Relaxed structures: Sr2CdO3

In Sr2CdO3, every O atom was replaced by S or Se. Each began in the structure of Sr2CdO3, and the atoms and the lattice relaxed within its symmetry.

Sr2CdO3 (Immm), relaxed in LDA (Quantum ESPRESSO):
{"group": "Immm", "cell": {"a": 3.483, "b": 4.97, "c": 10.296}, "sites": [["Cd", "2a", 0, 0, 0], ["O", "2d", 0, 0.5, 0], ["O", "4j", 0, 0.5, 0.3426], ["Sr", "4i", 0, 0, 0.3355]]}

Sr2CdO3 (Immm), relaxed in r2SCAN+D3(BJ) (our DFT code):
{"group": "Immm", "cell": {"a": 3.523, "b": 5.037, "c": 10.469}, "sites": [["Cd", "2a", 0, 0, 0], ["O", "2d", 0, 0.5, 0], ["O", "4j", 0, 0.5, 0.3434], ["Sr", "4i", 0, 0, 0.3356]]}

Sr2CdO3 (Immm), relaxed in TM (VASP):
{"group": "Immm", "cell": {"a": 3.554, "b": 5.065, "c": 10.523}, "sites": [["Cd", "2a", 0, 0, 0], ["O", "2d", 0, 0.5, 0], ["O", "4j", 0, 0.5, 0.3424], ["Sr", "4i", 0, 0, 0.3356]]}

Sr2CdO3 (Immm), relaxed in r2SCAN0 (our DFT code):
{"group": "Immm", "cell": {"a": 3.512, "b": 5.028, "c": 10.471}, "sites": [["Cd", "2a", 0, 0, 0], ["O", "2d", 0, 0.5, 0], ["O", "4j", 0, 0.5, 0.3445], ["Sr", "4i", 0, 0, 0.3356]]}

Sr2CdS3 (Immm), relaxed in PBEsol (our DFT code):
{"group": "Immm", "cell": {"a": 4.087, "b": 5.874, "c": 12.121}, "sites": [["Cd", "2a", 0, 0, 0], ["S", "2d", 0, 0.5, 0], ["S", "4j", 0, 0.5, 0.3477], ["Sr", "4i", 0, 0, 0.3329]]}

Sr2CdS3 (Immm), relaxed in r2SCAN+D3(BJ) (our DFT code):
{"group": "Immm", "cell": {"a": 4.105, "b": 5.904, "c": 12.217}, "sites": [["Cd", "2a", 0, 0, 0], ["S", "2d", 0, 0.5, 0], ["S", "4j", 0, 0.5, 0.3474], ["Sr", "4i", 0, 0, 0.3329]]}

Sr2CdS3 (Immm), relaxed in TM (VASP):
{"group": "Immm", "cell": {"a": 4.118, "b": 5.909, "c": 12.218}, "sites": [["Cd", "2a", 0, 0, 0], ["S", "2d", 0, 0.5, 0], ["S", "4j", 0, 0.5, 0.3475], ["Sr", "4i", 0, 0, 0.3327]]}

Sr2CdS3 (Immm), relaxed in r2SCAN0 (our DFT code):
{"group": "Immm", "cell": {"a": 4.111, "b": 5.926, "c": 12.263}, "sites": [["Cd", "2a", 0, 0, 0], ["S", "2d", 0, 0.5, 0], ["S", "4j", 0, 0.5, 0.3479], ["Sr", "4i", 0, 0, 0.3331]]}

Sr2CdS3 (Immm), relaxed in HSE06 (VASP):
{"group": "Immm", "cell": {"a": 4.126, "b": 5.941, "c": 12.285}, "sites": [["Cd", "2a", 0, 0, 0], ["S", "2d", 0, 0.5, 0], ["S", "4j", 0, 0.5, 0.3474], ["Sr", "4i", 0, 0, 0.3334]]}

Sr2CdSe3 (Immm), unstable to distortion according to a learned potential, relaxed in PBEsol (our DFT code):
{"group": "Immm", "cell": {"a": 4.25, "b": 6.104, "c": 12.617}, "sites": [["Cd", "2a", 0, 0, 0], ["Se", "2d", 0, 0.5, 0], ["Se", "4j", 0, 0.5, 0.3481], ["Sr", "4i", 0, 0, 0.3324]]}

Sr2CdSe3 (Immm), unstable to distortion according to a learned potential, relaxed in LDA (Quantum ESPRESSO):
{"group": "Immm", "cell": {"a": 4.203, "b": 6.031, "c": 12.455}, "sites": [["Cd", "2a", 0, 0, 0], ["Se", "2d", 0, 0.5, 0], ["Se", "4j", 0, 0.5, 0.348], ["Sr", "4i", 0, 0, 0.332]]}

Sr2CdSe3 (Immm), unstable to distortion according to a learned potential, relaxed in r2SCAN+D3(BJ) (our DFT code):
{"group": "Immm", "cell": {"a": 4.267, "b": 6.135, "c": 12.708}, "sites": [["Cd", "2a", 0, 0, 0], ["Se", "2d", 0, 0.5, 0], ["Se", "4j", 0, 0.5, 0.3476], ["Sr", "4i", 0, 0, 0.3325]]}

Sr2CdSe3 (Immm), unstable to distortion according to a learned potential, relaxed in TM (VASP):
{"group": "Immm", "cell": {"a": 4.276, "b": 6.137, "c": 12.705}, "sites": [["Cd", "2a", 0, 0, 0], ["Se", "2d", 0, 0.5, 0], ["Se", "4j", 0, 0.5, 0.3481], ["Sr", "4i", 0, 0, 0.3322]]}

Sr2CdSe3 (Immm), unstable to distortion according to a learned potential, relaxed in r2SCAN0 (our DFT code):
{"group": "Immm", "cell": {"a": 4.272, "b": 6.162, "c": 12.757}, "sites": [["Cd", "2a", 0, 0, 0], ["Se", "2d", 0, 0.5, 0], ["Se", "4j", 0, 0.5, 0.3482], ["Sr", "4i", 0, 0, 0.3328]]}

Sr2CdSe3 (Immm), unstable to distortion according to a learned potential, relaxed in HSE06 (VASP):
{"group": "Immm", "cell": {"a": 4.291, "b": 6.178, "c": 12.785}, "sites": [["Cd", "2a", 0, 0, 0], ["Se", "2d", 0, 0.5, 0], ["Se", "4j", 0, 0.5, 0.3479], ["Sr", "4i", 0, 0, 0.333]]}
